Relaxed structures: LiAgTe

In LiAgTe, every Te atom was replaced by S or Se. Each began in the structure of LiAgTe, and the atoms and the lattice relaxed within its symmetry.

LiAgTe (F-43m), relaxed in PBEsol (VASP):
{"group": "F-43m", "cell": {"a": 6.424}, "sites": [["Ag", "4c", 0.25, 0.25, 0.25], ["Li", "4a", 0, 0, 0], ["Te", "4b", 0, 0, 0.5]]}

LiAgTe (F-43m), relaxed in LDA (GPAW):
{"group": "F-43m", "cell": {"a": 6.337}, "sites": [["Ag", "4c", 0.25, 0.25, 0.25], ["Li", "4a", 0, 0, 0], ["Te", "4b", 0, 0, 0.5]]}

LiAgTe (F-43m), relaxed in r2SCAN (GPAW):
{"group": "F-43m", "cell": {"a": 6.506}, "sites": [["Ag", "4c", 0.25, 0.25, 0.25], ["Li", "4a", 0, 0, 0], ["Te", "4b", 0, 0, 0.5]]}

LiAgTe (F-43m), relaxed in SCAN0 (VASP):
{"group": "F-43m", "cell": {"a": 6.453}, "sites": [["Ag", "4c", 0.25, 0.25, 0.25], ["Li", "4a", 0, 0, 0], ["Te", "4b", 0, 0, 0.5]]}

LiAgS (F-43m), unstable to distortion according to a learned potential, relaxed in PBEsol (VASP):
{"group": "F-43m", "cell": {"a": 5.899}, "sites": [["Ag", "4c", 0.25, 0.25, 0.25], ["Li", "4a", 0, 0, 0], ["S", "4b", 0, 0, 0.5]]}

LiAgS (F-43m), unstable to distortion according to a learned potential, relaxed in LDA (GPAW):
{"group": "F-43m", "cell": {"a": 5.835}, "sites": [["Ag", "4c", 0.25, 0.25, 0.25], ["Li", "4a", 0, 0, 0], ["S", "4b", 0, 0, 0.5]]}

LiAgS (F-43m), unstable to distortion according to a learned potential, relaxed in r2SCAN (GPAW):
{"group": "F-43m", "cell": {"a": 5.984}, "sites": [["Ag", "4c", 0.25, 0.25, 0.25], ["Li", "4a", 0, 0, 0], ["S", "4b", 0, 0, 0.5]]}

LiAgS (F-43m), unstable to distortion according to a learned potential, relaxed in SCAN0 (VASP):
{"group": "F-43m", "cell": {"a": 5.941}, "sites": [["Ag", "4c", 0.25, 0.25, 0.25], ["Li", "4a", 0, 0, 0], ["S", "4b", 0, 0, 0.5]]}

LiAgSe (F-43m), unstable to distortion according to a learned potential, relaxed in PBEsol (VASP):
{"group": "F-43m", "cell": {"a": 6.116}, "sites": [["Ag", "4c", 0.25, 0.25, 0.25], ["Li", "4a", 0, 0, 0], ["Se", "4b", 0, 0, 0.5]]}

LiAgSe (F-43m), unstable to distortion according to a learned potential, relaxed in LDA (GPAW):
{"group": "F-43m", "cell": {"a": 6.043}, "sites": [["Ag", "4c", 0.25, 0.25, 0.25], ["Li", "4a", 0, 0, 0], ["Se", "4b", 0, 0, 0.5]]}

LiAgSe (F-43m), unstable to distortion according to a learned potential, relaxed in r2SCAN (GPAW):
{"group": "F-43m", "cell": {"a": 6.194}, "sites": [["Ag", "4c", 0.25, 0.25, 0.25], ["Li", "4a", 0, 0, 0], ["Se", "4b", 0, 0, 0.5]]}

LiAgSe (F-43m), unstable to distortion according to a learned potential, relaxed in SCAN0 (VASP):
{"group": "F-43m", "cell": {"a": 6.139}, "sites": [["Ag", "4c", 0.25, 0.25, 0.25], ["Li", "4a", 0, 0, 0], ["Se", "4b", 0, 0, 0.5]]}

LiAgSe (F-43m), held on the lattice of LiAgTe, relaxed in PBEsol (VASP):
{"group": "F-43m", "cell": {"a": 6.424}, "sites": [["Ag", "4c", 0.25, 0.25, 0.25], ["Li", "4a", 0, 0, 0], ["Se", "4b", 0, 0, 0.5]]}

LiAgSe (F-43m), held on the lattice of LiAgTe, relaxed in LDA (GPAW):
{"group": "F-43m", "cell": {"a": 6.337}, "sites": [["Ag", "4c", 0.25, 0.25, 0.25], ["Li", "4a", 0, 0, 0], ["Se", "4b", 0, 0, 0.5]]}

LiAgSe (F-43m), held on the lattice of LiAgTe, relaxed in r2SCAN (GPAW):
{"group": "F-43m", "cell": {"a": 6.505}, "sites": [["Ag", "4c", 0.25, 0.25, 0.25], ["Li", "4a", 0, 0, 0], ["Se", "4b", 0, 0, 0.5]]}

LiAgSe (F-43m), held on the lattice of LiAgTe, relaxed in SCAN0 (VASP):
{"group": "F-43m", "cell": {"a": 6.453}, "sites": [["Ag", "4c", 0.25, 0.25, 0.25], ["Li", "4a", 0, 0, 0], ["Se", "4b", 0, 0, 0.5]]}
